Relaxed structures: Cs2SrCdCl6

Biaxial strain was applied to Cs2SrCdCl6 in the (110) plane. Positive strain is tensile. The atoms and the rest of the lattice relaxed, so that the only stress is the imposed one.

Cs2SrCdCl6 (Fm-3m), relaxed in mBEEF (VASP):
{"group": "Fm-3m", "cell": {"a": 11.026}, "sites": [["Cd", "4b", 0, 0, 0.5], ["Cl", "24e", 0, 0, 0.2595], ["Cs", "8c", 0.25, 0.25, 0.25], ["Sr", "4a", 0, 0, 0]]}

Cs2SrCdCl6 (Fm-3m), relaxed in PBEsol+D3 (SIESTA):
{"group": "Fm-3m", "cell": {"a": 10.74}, "sites": [["Cd", "4b", 0, 0, 0.5], ["Cl", "24e", 0, 0, 0.259], ["Cs", "8c", 0.25, 0.25, 0.25], ["Sr", "4a", 0, 0, 0]]}

Cs2SrCdCl6 (Fm-3m), -1.6% biaxial strain in the (110) plane, relaxed in r2SCAN (our DFT code):
{"group": "Immm", "cell": {"a": 7.591, "b": 7.83, "c": 10.735}, "sites": [["Cd", "2c", 0, 0, 0.5], ["Cl", "4i", 0, 0, 0.2602], ["Cl", "8n", 0.2418, 0.2397, 0.5], ["Cs", "4j", 0, 0.5, 0.248], ["Sr", "2a", 0, 0, 0]]}

Cs2SrCdCl6 (Fm-3m), -1.6% biaxial strain in the (110) plane, relaxed in PBEsol (our DFT code):
{"group": "Immm", "cell": {"a": 7.511, "b": 7.755, "c": 10.622}, "sites": [["Cd", "2c", 0, 0, 0.5], ["Cl", "4i", 0, 0, 0.26], ["Cl", "8n", 0.2422, 0.2397, 0.5], ["Cs", "4j", 0, 0.5, 0.2472], ["Sr", "2a", 0, 0, 0]]}

Cs2SrCdCl6 (Fm-3m), -1.6% biaxial strain in the (110) plane, relaxed in r2SCAN+D4 (our DFT code):
{"group": "Immm", "cell": {"a": 7.565, "b": 7.803, "c": 10.699}, "sites": [["Cd", "2c", 0, 0, 0.5], ["Cl", "4i", 0, 0, 0.2601], ["Cl", "8n", 0.2419, 0.2398, 0.5], ["Cs", "4j", 0, 0.5, 0.2481], ["Sr", "2a", 0, 0, 0]]}

Cs2SrCdCl6 (Fm-3m), -1.6% biaxial strain in the (110) plane, relaxed in mBEEF (VASP):
{"group": "Immm", "cell": {"a": 7.672, "b": 7.916, "c": 10.849}, "sites": [["Cd", "2c", 0, 0, 0.5], ["Cl", "4i", 0, 0, 0.2601], ["Cl", "8n", 0.2419, 0.2403, 0.5], ["Cs", "4j", 0, 0.5, 0.2485], ["Sr", "2a", 0, 0, 0]]}

Cs2SrCdCl6 (Fm-3m), -1.6% biaxial strain in the (110) plane, relaxed in HSE06 (VASP):
{"group": "Immm", "cell": {"a": 7.631, "b": 7.872, "c": 10.792}, "sites": [["Cd", "2c", 0, 0, 0.5], ["Cl", "4i", 0, 0, 0.2601], ["Cl", "8n", 0.242, 0.2399, 0.5], ["Cs", "4j", 0, 0.5, 0.2475], ["Sr", "2a", 0, 0, 0]]}

Cs2SrCdCl6 (Fm-3m), -1.6% biaxial strain in the (110) plane, relaxed in PBEsol+D3 (SIESTA):
{"group": "Immm", "cell": {"a": 7.473, "b": 7.708, "c": 10.568}, "sites": [["Cd", "2c", 0, 0, 0.5], ["Cl", "4i", 0, 0, 0.2592], ["Cl", "8n", 0.2425, 0.2405, 0.5], ["Cs", "4j", 0, 0.5, 0.2491], ["Sr", "2a", 0, 0, 0]]}

Cs2SrCdCl6 (Fm-3m), -0.8% biaxial strain in the (110) plane, relaxed in r2SCAN (our DFT code):
{"group": "Immm", "cell": {"a": 7.653, "b": 7.772, "c": 10.823}, "sites": [["Cd", "2c", 0, 0, 0.5], ["Cl", "4i", 0, 0, 0.26], ["Cl", "8n", 0.2411, 0.2399, 0.5], ["Cs", "4j", 0, 0.5, 0.2489], ["Sr", "2a", 0, 0, 0]]}

Cs2SrCdCl6 (Fm-3m), -0.8% biaxial strain in the (110) plane, relaxed in PBEsol (our DFT code):
{"group": "Immm", "cell": {"a": 7.572, "b": 7.694, "c": 10.708}, "sites": [["Cd", "2c", 0, 0, 0.5], ["Cl", "4i", 0, 0, 0.2598], ["Cl", "8n", 0.2414, 0.24, 0.5], ["Cs", "4j", 0, 0.5, 0.2484], ["Sr", "2a", 0, 0, 0]]}

Cs2SrCdCl6 (Fm-3m), -0.8% biaxial strain in the (110) plane, relaxed in r2SCAN+D4 (our DFT code):
{"group": "Immm", "cell": {"a": 7.627, "b": 7.745, "c": 10.786}, "sites": [["Cd", "2c", 0, 0, 0.5], ["Cl", "4i", 0, 0, 0.2599], ["Cl", "8n", 0.2412, 0.24, 0.5], ["Cs", "4j", 0, 0.5, 0.249], ["Sr", "2a", 0, 0, 0]]}

Cs2SrCdCl6 (Fm-3m), -0.8% biaxial strain in the (110) plane, relaxed in mBEEF (VASP):
{"group": "Immm", "cell": {"a": 7.734, "b": 7.855, "c": 10.938}, "sites": [["Cd", "2c", 0, 0, 0.5], ["Cl", "4i", 0, 0, 0.2598], ["Cl", "8n", 0.2412, 0.2404, 0.5], ["Cs", "4j", 0, 0.5, 0.2492], ["Sr", "2a", 0, 0, 0]]}

Cs2SrCdCl6 (Fm-3m), -0.8% biaxial strain in the (110) plane, relaxed in HSE06 (VASP):
{"group": "Immm", "cell": {"a": 7.693, "b": 7.812, "c": 10.88}, "sites": [["Cd", "2c", 0, 0, 0.5], ["Cl", "4i", 0, 0, 0.2599], ["Cl", "8n", 0.2412, 0.2401, 0.5], ["Cs", "4j", 0, 0.5, 0.2487], ["Sr", "2a", 0, 0, 0]]}

Cs2SrCdCl6 (Fm-3m), -0.8% biaxial strain in the (110) plane, relaxed in PBEsol+D3 (SIESTA):
{"group": "Immm", "cell": {"a": 7.534, "b": 7.65, "c": 10.654}, "sites": [["Cd", "2c", 0, 0, 0.5], ["Cl", "4i", 0, 0, 0.2591], ["Cl", "8n", 0.2417, 0.2407, 0.5], ["Cs", "4j", 0, 0.5, 0.2497], ["Sr", "2a", 0, 0, 0]]}

Cs2SrCdCl6 (Fm-3m), +0.8% biaxial strain in the (110) plane, relaxed in r2SCAN (our DFT code):
{"group": "Immm", "cell": {"a": 7.658, "b": 7.776, "c": 10.997}, "sites": [["Cd", "2c", 0, 0, 0.5], ["Cl", "4i", 0, 0, 0.2595], ["Cl", "8n", 0.2407, 0.2393, 0.5], ["Cs", "4j", 0, 0.5, 0.2486], ["Sr", "2a", 0, 0, 0]]}

Cs2SrCdCl6 (Fm-3m), +0.8% biaxial strain in the (110) plane, relaxed in PBEsol (our DFT code):
{"group": "Immm", "cell": {"a": 7.573, "b": 7.694, "c": 10.881}, "sites": [["Cd", "2c", 0, 0, 0.5], ["Cl", "4i", 0, 0, 0.2593], ["Cl", "8n", 0.2411, 0.2394, 0.5], ["Cs", "4j", 0, 0.5, 0.2479], ["Sr", "2a", 0, 0, 0]]}

Cs2SrCdCl6 (Fm-3m), +0.8% biaxial strain in the (110) plane, relaxed in r2SCAN+D4 (our DFT code):
{"group": "Immm", "cell": {"a": 7.633, "b": 7.75, "c": 10.96}, "sites": [["Cd", "2c", 0, 0, 0.5], ["Cl", "4i", 0, 0, 0.2594], ["Cl", "8n", 0.2407, 0.2395, 0.5], ["Cs", "4j", 0, 0.5, 0.2488], ["Sr", "2a", 0, 0, 0]]}

Cs2SrCdCl6 (Fm-3m), +0.8% biaxial strain in the (110) plane, relaxed in mBEEF (VASP):
{"group": "Immm", "cell": {"a": 7.74, "b": 7.859, "c": 11.114}, "sites": [["Cd", "2c", 0, 0, 0.5], ["Cl", "4i", 0, 0, 0.2591], ["Cl", "8n", 0.2407, 0.2398, 0.5], ["Cs", "4j", 0, 0.5, 0.249], ["Sr", "2a", 0, 0, 0]]}

Cs2SrCdCl6 (Fm-3m), +0.8% biaxial strain in the (110) plane, relaxed in HSE06 (VASP):
{"group": "Immm", "cell": {"a": 7.699, "b": 7.817, "c": 11.055}, "sites": [["Cd", "2c", 0, 0, 0.5], ["Cl", "4i", 0, 0, 0.2593], ["Cl", "8n", 0.2408, 0.2395, 0.5], ["Cs", "4j", 0, 0.5, 0.2483], ["Sr", "2a", 0, 0, 0]]}

Cs2SrCdCl6 (Fm-3m), +0.8% biaxial strain in the (110) plane, relaxed in PBEsol+D3 (SIESTA):
{"group": "Immm", "cell": {"a": 7.541, "b": 7.655, "c": 10.826}, "sites": [["Cd", "2c", 0, 0, 0.5], ["Cl", "4i", 0, 0, 0.2588], ["Cl", "8n", 0.2413, 0.2402, 0.5], ["Cs", "4j", 0, 0.5, 0.2495], ["Sr", "2a", 0, 0, 0]]}

Cs2SrCdCl6 (Fm-3m), +1.6% biaxial strain in the (110) plane, relaxed in r2SCAN (our DFT code):
{"group": "Immm", "cell": {"a": 7.604, "b": 7.838, "c": 11.084}, "sites": [["Cd", "2c", 0, 0, 0.5], ["Cl", "4i", 0, 0, 0.2592], ["Cl", "8n", 0.2412, 0.2384, 0.5], ["Cs", "4j", 0, 0.5, 0.247], ["Sr", "2a", 0, 0, 0]]}

Cs2SrCdCl6 (Fm-3m), +1.6% biaxial strain in the (110) plane, relaxed in PBEsol (our DFT code):
{"group": "Immm", "cell": {"a": 7.514, "b": 7.755, "c": 10.967}, "sites": [["Cd", "2c", 0, 0, 0.5], ["Cl", "4i", 0, 0, 0.2589], ["Cl", "8n", 0.2418, 0.2381, 0.5], ["Cs", "4j", 0, 0.5, 0.2453], ["Sr", "2a", 0, 0, 0]]}

Cs2SrCdCl6 (Fm-3m), +1.6% biaxial strain in the (110) plane, relaxed in r2SCAN+D4 (our DFT code):
{"group": "Immm", "cell": {"a": 7.578, "b": 7.811, "c": 11.047}, "sites": [["Cd", "2c", 0, 0, 0.5], ["Cl", "4i", 0, 0, 0.2591], ["Cl", "8n", 0.2412, 0.2385, 0.5], ["Cs", "4j", 0, 0.5, 0.2473], ["Sr", "2a", 0, 0, 0]]}

Cs2SrCdCl6 (Fm-3m), +1.6% biaxial strain in the (110) plane, relaxed in mBEEF (VASP):
{"group": "Immm", "cell": {"a": 7.684, "b": 7.921, "c": 11.202}, "sites": [["Cd", "2c", 0, 0, 0.5], ["Cl", "4i", 0, 0, 0.2586], ["Cl", "8n", 0.241, 0.239, 0.5], ["Cs", "4j", 0, 0.5, 0.248], ["Sr", "2a", 0, 0, 0]]}

Cs2SrCdCl6 (Fm-3m), +1.6% biaxial strain in the (110) plane, relaxed in HSE06 (VASP):
{"group": "Immm", "cell": {"a": 7.638, "b": 7.879, "c": 11.143}, "sites": [["Cd", "2c", 0, 0, 0.5], ["Cl", "4i", 0, 0, 0.2589], ["Cl", "8n", 0.2414, 0.2384, 0.5], ["Cs", "4j", 0, 0.5, 0.2462], ["Sr", "2a", 0, 0, 0]]}

Cs2SrCdCl6 (Fm-3m), +1.6% biaxial strain in the (110) plane, relaxed in PBEsol+D3 (SIESTA):
{"group": "Immm", "cell": {"a": 7.487, "b": 7.716, "c": 10.912}, "sites": [["Cd", "2c", 0, 0, 0.5], ["Cl", "4i", 0, 0, 0.2586], ["Cl", "8n", 0.2417, 0.2394, 0.5], ["Cs", "4j", 0, 0.5, 0.2491], ["Sr", "2a", 0, 0, 0]]}

Cs2SrCdCl6 (Fm-3m), +1.6% biaxial strain in the (110) plane, other dimensions held, relaxed in r2SCAN (our DFT code):
{"group": "Immm", "cell": {"a": 7.714, "b": 7.838, "c": 11.084}, "sites": [["Cd", "2c", 0, 0, 0.5], ["Cl", "4i", 0, 0, 0.2597], ["Cl", "8n", 0.2405, 0.239, 0.5], ["Cs", "4j", 0, 0.5, 0.2482], ["Sr", "2a", 0, 0, 0]]}

Cs2SrCdCl6 (Fm-3m), +1.6% biaxial strain in the (110) plane, other dimensions held, relaxed in PBEsol (our DFT code):
{"group": "Immm", "cell": {"a": 7.633, "b": 7.755, "c": 10.967}, "sites": [["Cd", "2c", 0, 0, 0.5], ["Cl", "4i", 0, 0, 0.2594], ["Cl", "8n", 0.2409, 0.239, 0.5], ["Cs", "4j", 0, 0.5, 0.2476], ["Sr", "2a", 0, 0, 0]]}

Cs2SrCdCl6 (Fm-3m), +1.6% biaxial strain in the (110) plane, other dimensions held, relaxed in r2SCAN+D4 (our DFT code):
{"group": "Immm", "cell": {"a": 7.688, "b": 7.811, "c": 11.047}, "sites": [["Cd", "2c", 0, 0, 0.5], ["Cl", "4i", 0, 0, 0.2596], ["Cl", "8n", 0.2406, 0.2392, 0.5], ["Cs", "4j", 0, 0.5, 0.2484], ["Sr", "2a", 0, 0, 0]]}

Cs2SrCdCl6 (Fm-3m), +1.6% biaxial strain in the (110) plane, other dimensions held, relaxed in mBEEF (VASP):
{"group": "Immm", "cell": {"a": 7.796, "b": 7.921, "c": 11.202}, "sites": [["Cd", "2c", 0, 0, 0.5], ["Cl", "4i", 0, 0, 0.2592], ["Cl", "8n", 0.2406, 0.2395, 0.5], ["Cs", "4j", 0, 0.5, 0.2487], ["Sr", "2a", 0, 0, 0]]}

Cs2SrCdCl6 (Fm-3m), +1.6% biaxial strain in the (110) plane, other dimensions held, relaxed in HSE06 (VASP):
{"group": "Immm", "cell": {"a": 7.755, "b": 7.879, "c": 11.143}, "sites": [["Cd", "2c", 0, 0, 0.5], ["Cl", "4i", 0, 0, 0.2595], ["Cl", "8n", 0.2406, 0.2391, 0.5], ["Cs", "4j", 0, 0.5, 0.2479], ["Sr", "2a", 0, 0, 0]]}

Cs2SrCdCl6 (Fm-3m), +1.6% biaxial strain in the (110) plane, other dimensions held, relaxed in PBEsol+D3 (SIESTA):
{"group": "Immm", "cell": {"a": 7.594, "b": 7.716, "c": 10.912}, "sites": [["Cd", "2c", 0, 0, 0.5], ["Cl", "4i", 0, 0, 0.259], ["Cl", "8n", 0.2412, 0.24, 0.5], ["Cs", "4j", 0, 0.5, 0.2494], ["Sr", "2a", 0, 0, 0]]}
